Computed properties of SrGaB2S3O3 (P1)

This crystal was derived from SrInB2O6 (R-3) by replacing In by Ga, then replacing 50% of the O by S in an ordered pattern.

Method
We optimised the atoms and lattice with plane-wave r2SCAN in our DFT code. For comparison we relaxed it with the hybrid HSE06 (our DFT code) and PBEsol (our DFT code).

Computing times, on virtual CPUs of a shared AMD EPYC server
Method | k-points | One run
r2SCAN (our DFT code) | 8×8×8 | 3.4 min on 2 CPUs
PBEsol (our DFT code) | 8×8×8 | 3.2 min on 1 CPU
TM (VASP) | 8×8×8 | not given
r2SCAN (our DFT code, second run) | 8×8×8 | 1.9 min on 2 CPUs
HSE06 (our DFT code) | 8×8×8 | 1.8 min on 8 CPUs
One run is the wall time to compute the 10-atom cell from scratch, at fixed geometry with those k-points, plus any analysis of its bands, orbitals and charges, which differs between methods.

The cell's proportions changed by 23% as it relaxed. A machine-learned potential finds that this structure, once disturbed, distorts and gains at least 21 meV per atom. The formation energy's elemental references include the S8 molecule. HSE06 tends to make a metal's bands too wide and its moments too large, so a GGA is often nearer to measurement. The density of states is a broadened average over interpolated bands, and can be 20% or more from the value at the Fermi level itself.

Structure
The crystal is triclinic (P1). Its primitive cell in extended XYZ format, in Å:
10
Lattice="2.5283 -4.5372 -0.4581 3.0043 4.8137 0.3228 -2.9998 -1.173 5.9637" pbc="T T T"
B -0.464 -0.094 4.219
B 3.085 -0.998 1.614
O 0.156 -1.288 4.15
O 0.758 -4.298 3.777
O 1.876 3.384 2.136
S 2.305 0.594 1.282
S 0.722 1.466 4.46
S 1.951 -2.467 1.645
Sr 2.21 -0.868 5.707
Ga -0.17 -2.769 2.905

Stability
At 0 K, r2SCAN finds no imaginary vibration at the zone centre.

Properties
Property | r2SCAN | HSE06 | PBEsol
Formation energy (eV/atom) | −1.649 | −1.530 | −1.533
Volume per atom (Å³) | 15.42 | 15.40 | 15.10
Bulk modulus (GPa) | n/a | n/a | 71
Density of states within 0.4 eV of E_F (states/eV per atom) | 0.18 | 0.12 | 0.17
Shear modulus (GPa) | n/a | n/a | 30
Debye temperature from elasticity (K) | n/a | n/a | 395

It has no band gap in r2SCAN, and the states at the Fermi level are mainly S p. It has none in HSE06 either.